Relaxed structures: Ru4Cu3Al7

The amount of Ga in Ru4Cu3Al7 was varied, by putting it in place of one Al atom (site 3 of 4) in cells of 28 and 14 atoms. In each cell the atoms and the lattice relaxed.

Ru4Cu3Al7 (P4/mmm), relaxed in PBEsol (our DFT code):
{"group": "P4/mmm", "cell": {"a": 3.04, "c": 19.814}, "sites": [["Al", "1a", 0, 0, 0], ["Al", "2g", 0, 0, 0.1406], ["Al", "2g", 0, 0, 0.2887], ["Al", "2g", 0, 0, 0.4268], ["Cu", "1d", 0.5, 0.5, 0.5], ["Cu", "2h", 0.5, 0.5, 0.2158], ["Ru", "2h", 0.5, 0.5, 0.0755], ["Ru", "2h", 0.5, 0.5, 0.3578]]}

Ru4Cu3Al7 (P4/mmm), relaxed in HSE06 (our DFT code):
{"group": "P4/mmm", "cell": {"a": 3.042, "c": 19.937}, "sites": [["Al", "1a", 0, 0, 0], ["Al", "2g", 0, 0, 0.139], ["Al", "2g", 0, 0, 0.2896], ["Al", "2g", 0, 0, 0.426], ["Cu", "1d", 0.5, 0.5, 0.5], ["Cu", "2h", 0.5, 0.5, 0.2156], ["Ru", "2h", 0.5, 0.5, 0.0751], ["Ru", "2h", 0.5, 0.5, 0.3578]]}

Ru4Cu3Al7 (P4/mmm), relaxed in HSE12s (our DFT code):
{"group": "P4/mmm", "cell": {"a": 3.033, "c": 19.975}, "sites": [["Al", "1a", 0, 0, 0], ["Al", "2g", 0, 0, 0.1382], ["Al", "2g", 0, 0, 0.2898], ["Al", "2g", 0, 0, 0.4255], ["Cu", "1d", 0.5, 0.5, 0.5], ["Cu", "2h", 0.5, 0.5, 0.2153], ["Ru", "2h", 0.5, 0.5, 0.0748], ["Ru", "2h", 0.5, 0.5, 0.3575]]}

Ru4Cu3Al7 (P4/mmm), relaxed in rev-vdW-DF2 (CP2K):
{"group": "P4/mmm", "cell": {"a": 3.068, "c": 19.982}, "sites": [["Al", "1a", 0, 0, 0], ["Al", "2g", 0, 0, 0.1398], ["Al", "2g", 0, 0, 0.2887], ["Al", "2g", 0, 0, 0.4264], ["Cu", "1d", 0.5, 0.5, 0.5], ["Cu", "2h", 0.5, 0.5, 0.2155], ["Ru", "2h", 0.5, 0.5, 0.0753], ["Ru", "2h", 0.5, 0.5, 0.3576]]}

Ga substituting for Al (site 3 of 4) in Ru4Cu3Al7 (P4/mmm), 7.14% Ga, relaxed in r2SCAN (our DFT code):
28
Lattice="-3.0449 3.0449 0 -3.0449 -3.0449 0 3.0449 0 19.8656" pbc="T T T"
Al -3.045 0 0.003
Al 0 0 0
Ru -1.522 -1.522 1.498
Ru -1.522 1.522 1.498
Al -3.045 0 2.801
Al 0 0 2.79
Cu -1.522 -1.522 4.287
Cu -1.522 1.522 4.287
Al -3.045 0 5.745
Ga 0 0 5.702
Ru -1.522 -1.522 7.11
Ru -1.522 1.522 7.11
Al -3.045 0 8.487
Al 0 0 8.482
Cu -1.522 -1.522 9.935
Cu -1.522 1.522 9.935
Al -3.045 0 11.383
Al 0 0 11.383
Ru -1.522 -1.522 12.761
Ru -1.522 1.522 12.761
Al -3.045 0 14.127
Al 0 0 14.127
Cu -1.522 -1.522 15.578
Cu -1.522 1.522 15.578
Al -3.045 0 17.07
Al 0 0 17.071
Ru -1.522 -1.522 18.373
Ru -1.522 1.522 18.373

Ga substituting for Al (site 3 of 4) in Ru4Cu3Al7 (P4/mmm), 7.14% Ga, relaxed in PBEsol (our DFT code):
28
Lattice="-3.0412 3.0412 0 -3.0412 -3.0412 0 3.0412 0 19.7967" pbc="T T T"
Al -3.041 0 0.003
Al 0 0 0.001
Ru -1.521 -1.521 1.493
Ru -1.521 1.521 1.493
Al -3.041 0 2.798
Al 0 0 2.787
Cu -1.521 -1.521 4.273
Cu -1.521 1.521 4.273
Al -3.041 0 5.72
Ga 0 0 5.68
Ru -1.521 -1.521 7.084
Ru -1.521 1.521 7.084
Al -3.041 0 8.459
Al 0 0 8.455
Cu -1.521 -1.521 9.9
Cu -1.521 1.521 9.9
Al -3.041 0 11.341
Al 0 0 11.341
Ru -1.521 -1.521 12.716
Ru -1.521 1.521 12.716
Al -3.041 0 14.081
Al 0 0 14.081
Cu -1.521 -1.521 15.524
Cu -1.521 1.521 15.524
Al -3.041 0 17.005
Al 0 0 17.006
Ru -1.521 -1.521 18.31
Ru -1.521 1.521 18.31

Ga substituting for Al (site 3 of 4) in Ru4Cu3Al7 (P4/mmm), 7.14% Ga, relaxed in HSE06 (our DFT code):
28
Lattice="-3.042 3.042 0 -3.042 -3.042 0 3.042 0 19.9633" pbc="T T T"
Al -3.042 0 0.001
Al 0 0 -0.002
Ru -1.521 -1.521 1.495
Ru -1.521 1.521 1.495
Al -3.042 0 2.776
Al 0 0 2.764
Cu -1.521 -1.521 4.298
Cu -1.521 1.521 4.298
Ga 0 0 5.748
Al -3.042 0 5.799
Ru -1.521 -1.521 7.148
Ru -1.521 1.521 7.148
Al -3.042 0 8.515
Al 0 0 8.506
Cu -1.521 -1.521 9.986
Cu -1.521 1.521 9.986
Al -3.042 0 11.457
Al 0 0 11.458
Ru -1.521 -1.521 12.827
Ru -1.521 1.521 12.827
Al -3.042 0 14.176
Al 0 0 14.176
Cu -1.521 -1.521 15.661
Cu -1.521 1.521 15.661
Al -3.042 0 17.19
Al 0 0 17.191
Ru -1.521 -1.521 18.469
Ru -1.521 1.521 18.469

Ga substituting for Al (site 3 of 4) in Ru4Cu3Al7 (P4/mmm), 14.3% Ga, relaxed in r2SCAN (our DFT code):
14
Lattice="3.0522 0 0 0 3.0522 0 0 0 19.8223" pbc="T T T"
Al 0 0 0.004
Ru 1.526 1.526 1.506
Al 0 0 2.777
Cu 1.526 1.526 4.275
Ga 0 0 5.692
Ru 1.526 1.526 7.1
Al 0 0 8.458
Cu 1.526 1.526 9.913
Al 0 0 11.365
Ru 1.526 1.526 12.731
Al 0 0 14.1
Cu 1.526 1.526 15.546
Al 0 0 17.048
Ru 1.526 1.526 18.328

Ga substituting for Al (site 3 of 4) in Ru4Cu3Al7 (P4/mmm), 14.3% Ga, relaxed in PBEsol (our DFT code):
14
Lattice="3.0475 0 0 0 3.0475 0 0 0 19.7603" pbc="T T T"
Al 0 0 0.005
Ru 1.524 1.524 1.502
Al 0 0 2.778
Cu 1.524 1.524 4.263
Ga 0 0 5.669
Ru 1.524 1.524 7.075
Al 0 0 8.434
Cu 1.524 1.524 9.881
Al 0 0 11.326
Ru 1.524 1.524 12.691
Al 0 0 14.059
Cu 1.524 1.524 15.498
Al 0 0 16.988
Ru 1.524 1.524 18.273

Ga substituting for Al (site 3 of 4) in Ru4Cu3Al7 (P4/mmm), 14.3% Ga, relaxed in HSE06 (our DFT code):
14
Lattice="3.0482 0 0 0 3.0482 0 0 0 19.9221" pbc="T T T"
Al 0 0 0.001
Ru 1.524 1.524 1.501
Al 0 0 2.76
Cu 1.524 1.524 4.286
Ga 0 0 5.739
Ru 1.524 1.524 7.145
Al 0 0 8.491
Cu 1.524 1.524 9.968
Al 0 0 11.439
Ru 1.524 1.524 12.798
Al 0 0 14.154
Cu 1.524 1.524 15.628
Al 0 0 17.155
Ru 1.524 1.524 18.428

Ga substituting for Al (site 3 of 4) in Ru4Cu3Al7 (P4/mmm), 14.3% Ga, relaxed in HSE12s (our DFT code):
14
Lattice="3.0388 0 0 0 3.0388 0 0 0 19.9693" pbc="T T T"
Al 0 0 0.001
Ru 1.519 1.519 1.496
Al 0 0 2.75
Cu 1.519 1.519 4.285
Ga 0 0 5.755
Ru 1.519 1.519 7.16
Al 0 0 8.499
Cu 1.519 1.519 9.993
Al 0 0 11.479
Ru 1.519 1.519 12.835
Al 0 0 14.184
Cu 1.519 1.519 15.674
Al 0 0 17.212
Ru 1.519 1.519 18.478

Ga substituting for Al (site 3 of 4) in Ru4Cu3Al7 (P4/mmm), 14.3% Ga, relaxed in rev-vdW-DF2 (CP2K):
14
Lattice="3.0782 0 0 0 3.0782 0 0 0 19.9338" pbc="T T T"
Al 0 0 0.003
Ru 1.539 1.539 1.507
Al 0 0 2.782
Cu 1.539 1.539 4.279
Ga 0 0 5.709
Ru 1.539 1.539 7.143
Al 0 0 8.504
Cu 1.539 1.539 9.976
Al 0 0 11.438
Ru 1.539 1.539 12.812
Al 0 0 14.186
Cu 1.539 1.539 15.643
Al 0 0 17.152
Ru 1.539 1.539 18.437
